Relaxed structures: Na6CdGe2

In Na6CdGe2, one Cd atom in 4 was replaced by Al, In or Sb. All runs used one cell of 36 atoms, in which the atoms and the lattice relaxed.

Na6CdGe2 (C2/m), relaxed in PBEsol:
{"group": "C2/m", "cell": {"a": 10.061, "b": 5.175, "c": 9.121, "beta": 100.4}, "sites": [["Cd", "2a", 0, 0, 0], ["Ge", "4i", 0.1625, 0, 0.2523], ["Na", "4i", 0.0217, 0.5, 0.725], ["Na", "4i", 0.1775, 0, 0.5814], ["Na", "4i", 0.2071, 0.5, 0.0764]]}

Na6CdGe2 (C2/m), relaxed in HSE06:
{"group": "C2/m", "cell": {"a": 10.167, "b": 5.221, "c": 9.199, "beta": 100.73}, "sites": [["Cd", "2a", 0, 0, 0], ["Ge", "4i", 0.1637, 0, 0.2515], ["Na", "4i", 0.0214, 0.5, 0.7257], ["Na", "4i", 0.1795, 0, 0.5798], ["Na", "4i", 0.2102, 0.5, 0.0806]]}

Al substituting for Cd in Na6CdGe2 (C2/m), 1 in 4, relaxed in r2SCAN:
{"group": "C2/m", "cell": {"a": 18.253, "b": 10.399, "c": 12.321, "beta": 127.1}, "sites": [["Al", "2a", 0, 0, 0], ["Cd", "2b", 0, 0.5, 0], ["Cd", "4f", 0.25, 0.25, 0.5], ["Ge", "4i", 0.0435, 0, 0.8504], ["Ge", "4i", 0.047, 0.5, 0.8404], ["Ge", "8j", 0.1993, 0.2494, 0.6559], ["Na", "4i", 0.101, 0, 0.4736], ["Na", "4i", 0.1023, 0.5, 0.4745], ["Na", "4i", 0.1879, 0, 0.2937], ["Na", "4i", 0.1882, 0.5, 0.2921], ["Na", "4i", 0.1949, 0, 0.8164], ["Na", "4i", 0.1993, 0.5, 0.8177], ["Na", "8j", 0.0435, 0.2567, 0.6727], ["Na", "8j", 0.0654, 0.2523, 0.2049], ["Na", "8j", 0.1499, 0.2541, 0.0266]]}

Al substituting for Cd in Na6CdGe2 (C2/m), 1 in 4, relaxed in PBEsol:
{"group": "C2/m", "cell": {"a": 18.21, "b": 10.387, "c": 12.253, "beta": 126.67}, "sites": [["Al", "2a", 0, 0, 0], ["Cd", "2b", 0, 0.5, 0], ["Cd", "4f", 0.25, 0.25, 0.5], ["Ge", "4i", 0.0424, 0, 0.8468], ["Ge", "4i", 0.0452, 0.5, 0.8373], ["Ge", "8j", 0.2012, 0.2496, 0.6591], ["Na", "4i", 0.1006, 0, 0.4761], ["Na", "4i", 0.102, 0.5, 0.4772], ["Na", "4i", 0.1867, 0, 0.2946], ["Na", "4i", 0.1873, 0.5, 0.2935], ["Na", "4i", 0.1962, 0, 0.8181], ["Na", "4i", 0.2003, 0.5, 0.8197], ["Na", "8j", 0.0436, 0.2559, 0.6725], ["Na", "8j", 0.0661, 0.2522, 0.2035], ["Na", "8j", 0.1505, 0.2542, 0.0238]]}

Al substituting for Cd in Na6CdGe2 (C2/m), 1 in 4, relaxed in HSE06:
{"group": "C2/m", "cell": {"a": 18.432, "b": 10.436, "c": 12.309, "beta": 126.26}, "sites": [["Al", "2a", 0, 0, 0], ["Cd", "2b", 0, 0.5, 0], ["Cd", "4f", 0.25, 0.25, 0.5], ["Ge", "4i", 0.0406, 0, 0.8465], ["Ge", "4i", 0.042, 0.5, 0.8336], ["Ge", "8j", 0.202, 0.2492, 0.6608], ["Na", "4i", 0.1026, 0, 0.4761], ["Na", "4i", 0.1045, 0.5, 0.4789], ["Na", "4i", 0.1872, 0, 0.288], ["Na", "4i", 0.1879, 0.5, 0.2895], ["Na", "4i", 0.1917, 0, 0.8131], ["Na", "4i", 0.197, 0.5, 0.8182], ["Na", "8j", 0.0444, 0.2576, 0.6727], ["Na", "8j", 0.0659, 0.2518, 0.2061], ["Na", "8j", 0.1492, 0.2554, 0.0229]]}

In substituting for Cd in Na6CdGe2 (C2/m), 1 in 4, relaxed in r2SCAN:
{"group": "C2/m", "cell": {"a": 18.281, "b": 10.402, "c": 12.385, "beta": 126.89}, "sites": [["Cd", "2b", 0, 0.5, 0], ["Cd", "4f", 0.25, 0.25, 0.5], ["Ge", "4i", 0.0446, 0, 0.8381], ["Ge", "4i", 0.0478, 0.5, 0.841], ["Ge", "8j", 0.2034, 0.2499, 0.6598], ["In", "2a", 0, 0, 0], ["Na", "4i", 0.1008, 0.5, 0.4749], ["Na", "4i", 0.1022, 0, 0.4804], ["Na", "4i", 0.1859, 0.5, 0.2928], ["Na", "4i", 0.1882, 0, 0.2991], ["Na", "4i", 0.2009, 0.5, 0.8183], ["Na", "4i", 0.204, 0, 0.8245], ["Na", "8j", 0.0486, 0.2536, 0.6781], ["Na", "8j", 0.0652, 0.2527, 0.2084], ["Na", "8j", 0.1477, 0.252, 0.0247]]}

In substituting for Cd in Na6CdGe2 (C2/m), 1 in 4, relaxed in PBEsol:
{"group": "C2/m", "cell": {"a": 18.309, "b": 10.376, "c": 12.286, "beta": 126.4}, "sites": [["Cd", "2b", 0, 0.5, 0], ["Cd", "4f", 0.25, 0.25, 0.5], ["Ge", "4i", 0.0435, 0, 0.8351], ["Ge", "4i", 0.0464, 0.5, 0.8383], ["Ge", "8j", 0.2051, 0.2501, 0.6629], ["In", "2a", 0, 0, 0], ["Na", "4i", 0.101, 0.5, 0.477], ["Na", "4i", 0.1016, 0, 0.4826], ["Na", "4i", 0.1857, 0.5, 0.2935], ["Na", "4i", 0.1873, 0, 0.2998], ["Na", "4i", 0.2015, 0.5, 0.8203], ["Na", "4i", 0.2042, 0, 0.8262], ["Na", "8j", 0.0492, 0.2537, 0.6774], ["Na", "8j", 0.0657, 0.253, 0.2084], ["Na", "8j", 0.148, 0.2521, 0.0223]]}

In substituting for Cd in Na6CdGe2 (C2/m), 1 in 4, relaxed in HSE06:
{"group": "C2/m", "cell": {"a": 18.405, "b": 10.452, "c": 12.395, "beta": 126.12}, "sites": [["Cd", "2b", 0, 0.5, 0], ["Cd", "4f", 0.25, 0.25, 0.5], ["Ge", "4i", 0.0414, 0, 0.8342], ["Ge", "4i", 0.0443, 0.5, 0.8359], ["Ge", "8j", 0.206, 0.2497, 0.6643], ["In", "2a", 0, 0, 0], ["Na", "4i", 0.1018, 0.5, 0.4781], ["Na", "4i", 0.1038, 0, 0.4833], ["Na", "4i", 0.1856, 0.5, 0.291], ["Na", "4i", 0.188, 0, 0.2967], ["Na", "4i", 0.1992, 0.5, 0.8176], ["Na", "4i", 0.2018, 0, 0.8231], ["Na", "8j", 0.049, 0.254, 0.6775], ["Na", "8j", 0.0657, 0.2528, 0.2095], ["Na", "8j", 0.1476, 0.2528, 0.0213]]}

Sb substituting for Cd in Na6CdGe2 (C2/m), 1 in 4, relaxed in r2SCAN:
36
Lattice="0 10.1789 0.0011 -1.8573 -5.0885 9.3772 10.0339 5.0894 -0.377" pbc="T T T"
Cd 10.016 10.176 -0.371
Cd 4.994 2.527 -0.162
Sb 9.685 5.094 -0.19
Cd 4.991 7.652 -0.155
Na 6.997 10.178 0.458
Na 6.812 5.091 0.718
Na 1.911 2.514 0.786
Na 1.905 7.665 0.781
Na 9.262 7.496 2.069
Na 9.263 12.863 2.075
Ge 6.11 2.534 2.162
Ge 6.106 7.645 2.169
Ge 1.069 5.09 2.333
Ge 1.356 0 2.403
Na 4.17 5.087 2.383
Na 4.346 10.181 2.353
Na 7.676 10.177 3.444
Na 7.384 5.093 3.769
Na 2.429 2.592 3.893
Na 2.439 7.587 3.886
Na 5.893 2.491 5.1
Na 5.887 7.689 5.108
Na 0.801 -0.003 5.314
Na 0.563 5.094 5.313
Ge 7.491 10.179 6.395
Na 3.974 0.002 6.644
Na 3.845 5.09 6.676
Ge 6.943 5.09 6.731
Na -1.071 2.409 6.844
Na -1.072 -2.409 6.851
Ge 2.034 2.53 6.903
Ge 2.035 7.65 6.898
Na 6.218 2.459 8.205
Na 6.225 7.722 8.212
Na 0.879 5.091 8.379
Na 1.177 0 8.466
